Computed properties of Sc4TaP3N2 (Imm2)

Sc4TaP3N2 was modelled from Sc4TaN5 (Immm) by replacing 60% of the N by P in an ordered pattern.

How was it computed?
We optimised the atoms and lattice with plane-wave r2SCAN in VASP, keeping the symmetry. For comparison we relaxed it with PBEsol (VASP), the machine-learned potential MACE-MPA-0 and vdW-DF2 (VASP).

Computing times, on virtual CPUs of a shared Intel Xeon server
Method | k-points | One run
r2SCAN (VASP) | 10×10×10 | not given
r2SCAN (GPAW) | 10×10×10 | 1.9 h on 8 CPUs
PBEsol (VASP) | 10×10×10 | not given
vdW-DF2 (VASP) | 10×10×10 | not given
MACE-MPA-0 | n/a | under 1 s on 1 CPU
One run is the wall time to compute the 10-atom cell from scratch, at fixed geometry with those k-points, plus any analysis of its bands, orbitals and charges, which differs between methods.

A machine-learned potential finds that this structure, once disturbed, distorts and gains at least 40 meV per atom. The formation energy's elemental references include orthorhombic P. vdW-DF2 is the second nonlocal van der Waals functional, made for molecules. The density of states is a broadened average over interpolated bands, and can be 20% or more from the value at the Fermi level itself.

Where are the atoms?
The crystal is orthorhombic (Imm2). Its primitive cell in POSCAR format:
Sc4TaP3N2
1.0
-3.4221 0 0
0 5.0011 0
1.711 -2.5005 -8.9155
N P Sc Ta
2 3 4 1
Direct
0.0057 0.5057 0.0114
0.1957 0.6957 0.3913
0.3981 0.8981 0.7961
0.5987 0.0987 0.1974
0.8066 0.3066 0.6133
0.7752 0.7752 0.5505
0.1999 0.1999 0.3999
0.5976 0.5976 0.1952
0.4216 0.4216 0.8433
0.0008 0.0008 0.0016

What is known of its stability?
At 0 K, MACE-MPA-0 finds it unstable, with imaginary vibration at the zone centre (down to 184i cm⁻¹).

What does the calculation predict?
Method | Formation energy (eV/atom) | Volume per atom (Å³) | Density of states within 0.4 eV of E_F (states/eV per atom)
r2SCAN | −1.448 | 15.26 | 0.23
PBEsol | −1.364 | 14.78 | 0.26
MACE-MPA-0 | −1.298 | 15.13 | n/a
vdW-DF2 | −1.280 | 16.20 | 0.28

It has no band gap in r2SCAN, and the states at the Fermi level are mainly Ta d and Sc d.